Relaxed structures: Sc3PdGe3

Films of Sc3PdGe3 were cut with (001) or (100) faces. Each has the bulk's composition, and bare surfaces. Indices refer to the conventional cell of the ordered crystal (C2/m). The in-plane lattice was held at the bulk's, and all atoms relaxed.

Sc3PdGe3 (C2/m), relaxed in PBEsol:
{"group": "C2/m", "cell": {"a": 10.119, "b": 4.062, "c": 13.002, "beta": 109.42}, "sites": [["Ge", "4i", 0.0194, 0.5, 0.2309], ["Ge", "4i", 0.1248, 0.5, 0.5534], ["Ge", "4i", 0.1254, 0.5, 0.0747], ["Pd", "4i", 0.2352, 0.5, 0.4004], ["Sc", "4i", 0.0229, 0, 0.3768], ["Sc", "4i", 0.1007, 0, 0.9223], ["Sc", "4i", 0.2331, 0, 0.2248]]}

Sc3PdGe3 (C2/m), relaxed in r2SCAN+rVV10:
{"group": "C2/m", "cell": {"a": 10.17, "b": 4.076, "c": 13.092, "beta": 109.51}, "sites": [["Ge", "4i", 0.0207, 0.5, 0.2308], ["Ge", "4i", 0.1241, 0.5, 0.553], ["Ge", "4i", 0.1265, 0.5, 0.0753], ["Pd", "4i", 0.236, 0.5, 0.4005], ["Sc", "4i", 0.0239, 0, 0.3769], ["Sc", "4i", 0.1004, 0, 0.9224], ["Sc", "4i", 0.2344, 0, 0.2251]]}

The (001) surface of Sc3PdGe3 (C2/m), 12.3 Å film, relaxed in r2SCAN:
14
Lattice="4.0879 0 0 -2.0439 5.1005 0 0 0 23.4331" pbc="T T F"
Ge 0 4.295 6.358
Sc 0 1.201 6.525
Sc 2.044 3.653 8.271
Ge 2.044 0.77 8.385
Sc 0 1.364 10.236
Pd 0 4.444 10.516
Ge 2.044 3.182 11.002
Ge 2.044 1.173 12.432
Pd 2.044 5.012 12.917
Sc 0 2.991 13.197
Ge 2.044 3.585 15.048
Sc 2.044 0.702 15.163
Sc 0 3.154 16.908
Ge 0 0.06 17.075

The (001) surface of Sc3PdGe3 (C2/m), 12.3 Å film, relaxed in PBEsol:
14
Lattice="4.062 0 0 -2.031 5.0588 0 0 0 23.4331" pbc="T T F"
Ge 0 4.273 6.394
Sc 0 1.256 6.579
Sc 2.031 3.644 8.301
Ge 2.031 0.778 8.413
Sc 0 1.375 10.238
Pd 0 4.42 10.529
Ge 2.031 3.168 11.012
Ge 2.031 1.151 12.422
Pd 2.031 4.958 12.904
Sc 0 2.944 13.196
Ge 2.031 3.542 15.02
Sc 2.031 0.675 15.132
Sc 0 3.063 16.854
Ge 0 0.046 17.039

The (100) surface of Sc3PdGe3 (C2/m), 9.5 Å film, relaxed in r2SCAN:
28
Lattice="13.1365 0 0 0 4.0879 0 0 0 22.1753" pbc="T T F"
Ge 10.176 2.044 6.518
Sc 8.267 0 6.66
Sc 1.154 0 7.427
Ge 6.5 2.044 7.382
Ge 12.614 2.044 7.363
Sc 11.046 0 8.43
Pd 8.852 2.044 8.674
Pd 6.099 0 8.753
Sc 4.014 2.044 8.916
Ge 2.316 0 9.841
Ge 8.525 0 9.864
Sc 0.371 2.044 10.096
Sc 6.592 2.044 10.761
Ge 4.68 0 10.928
Ge 11.852 0 11.247
Sc 9.94 2.044 11.415
Sc 3.025 2.044 12.079
Ge 1.079 0 12.334
Ge 8.007 0 12.311
Sc 12.518 2.044 13.259
Pd 10.433 0 13.423
Pd 7.68 2.044 13.501
Sc 5.486 0 13.745
Sc 2.241 0 14.748
Ge 3.918 2.044 14.813
Ge 10.032 2.044 14.793
Sc 8.265 0 15.515
Ge 6.356 2.044 15.657

The (100) surface of Sc3PdGe3 (C2/m), 9.5 Å film, relaxed in PBEsol:
28
Lattice="13.0031 0 0 0 4.062 0 0 0 22.1753" pbc="T T F"
Ge 10.09 2.031 6.524
Sc 8.189 0 6.689
Ge 6.454 2.031 7.423
Ge 12.508 2.031 7.383
Sc 1.181 0 7.467
Sc 10.953 0 8.455
Pd 8.789 2.031 8.676
Pd 6.024 0 8.765
Sc 3.959 2.031 8.943
Ge 2.287 0 9.887
Ge 8.429 0 9.864
Sc 0.357 2.031 10.098
Sc 6.525 2.031 10.773
Ge 4.641 0 10.939
Ge 11.723 0 11.236
Sc 9.839 2.031 11.402
Sc 3.004 2.031 12.078
Ge 1.074 0 12.289
Ge 7.936 0 12.312
Sc 12.405 2.031 13.232
Pd 10.341 0 13.41
Pd 7.575 2.031 13.5
Sc 5.411 0 13.721
Sc 2.181 0 14.708
Ge 3.856 2.031 14.792
Ge 9.91 2.031 14.752
Sc 8.175 0 15.486
Ge 6.274 2.031 15.651

The (100) surface of Sc3PdGe3 (C2/m), 9.5 Å film, relaxed in r2SCAN+rVV10:
28
Lattice="13.0906 0 0 0 4.0767 0 0 0 22.1753" pbc="T T F"
Ge 10.142 2.038 6.526
Sc 8.233 0 6.656
Sc 1.164 0 7.428
Ge 6.467 2.038 7.378
Ge 12.571 2.038 7.377
Sc 11.004 0 8.44
Pd 8.808 2.038 8.674
Pd 6.084 0 8.759
Sc 3.999 2.038 8.917
Ge 2.307 0 9.85
Ge 8.498 0 9.869
Sc 0.366 2.038 10.099
Sc 6.571 2.038 10.766
Ge 4.668 0 10.929
Ge 11.807 0 11.246
Sc 9.903 2.038 11.409
Sc 3.018 2.038 12.076
Ge 1.077 0 12.325
Ge 7.976 0 12.306
Sc 12.476 2.038 13.259
Pd 10.391 0 13.416
Pd 7.666 2.038 13.501
Sc 5.471 0 13.735
Sc 2.22 0 14.747
Ge 3.903 2.038 14.798
Ge 10.007 2.038 14.797
Sc 8.242 0 15.519
Ge 6.333 2.038 15.649
